Computed properties of SrCoOTe (Cmcm)

SrCoOTe was derived from SrCuOS (Cmcm; itself made from SrCuO2 by substitution) by replacing S by Te, then replacing Cu by Co.

How was it computed?
The geometry is from PBEsol (420 eV cutoff) under symmetry constraints. Single-point runs followed with r2SCAN. Values from the machine-learned potential MACE-MPA-0 follow a separate relaxation.

Computing times, on virtual CPUs of a shared Intel Xeon (Granite Rapids) server
Method | k-points | One run
PBEsol | 9×7×9 | 2.5 min on 2 CPUs
r2SCAN | 9×7×9 | 87 s on 8 CPUs
HSE06 | 5×4×5 | 8.3 min on 8 CPUs
MACE-MPA-0 | n/a | under 1 s on 1 CPU
One run is the wall time to compute the 8-atom cell from scratch, at fixed geometry with those k-points, plus any analysis of its bands, orbitals and charges, which differs between methods.

The cell's proportions changed by 51% as it relaxed. A machine-learned potential finds that this structure, once disturbed, distorts and gains at least 120 meV per atom. The density of states is a broadened average over interpolated bands, and can be 20% or more from the value at the Fermi level itself. Bulk SrCoOTe was computed with parallel spins. At its relaxed geometry under PBEsol, the lower of two antiparallel starts ends about 25 meV per magnetic atom higher, and no other order was tried.

Where are the atoms?
The crystal is orthorhombic (Cmcm). Its primitive cell in POSCAR format:
SrCoOTe
1.0
4.5255 0 0
0 0 3.744
2.2628 -9.7824 0
O Te Co Sr
2 2 2 2
Direct
0.9592 0.25 0.0816
0.0408 0.75 0.9184
0.816 0.75 0.3679
0.184 0.25 0.6321
0.0562 0.25 0.8876
0.9438 0.75 0.1124
0.6082 0.75 0.7835
0.3918 0.25 0.2165

What does the calculation predict?
Property | Method and value
Formation energy (eV/atom) | PBEsol gives −1.084
Spin moment per atom (μB) | PBEsol gives 0.20, r2SCAN gives 0.18
Volume per atom (Å³) | PBEsol gives 20.72, MACE-MPA-0 gives 24.26
Density of states at E_F (states/eV per atom) | PBEsol gives 0.56, r2SCAN gives 0.40

It has no band gap in PBEsol, and the states at the Fermi level are mainly Co d.

What is known of its stability?
At 0 K, PBEsol finds no imaginary vibration at the zone centre, though MACE-MPA-0 finds it unstable, with imaginary vibration at the zone centre (down to 89i cm⁻¹).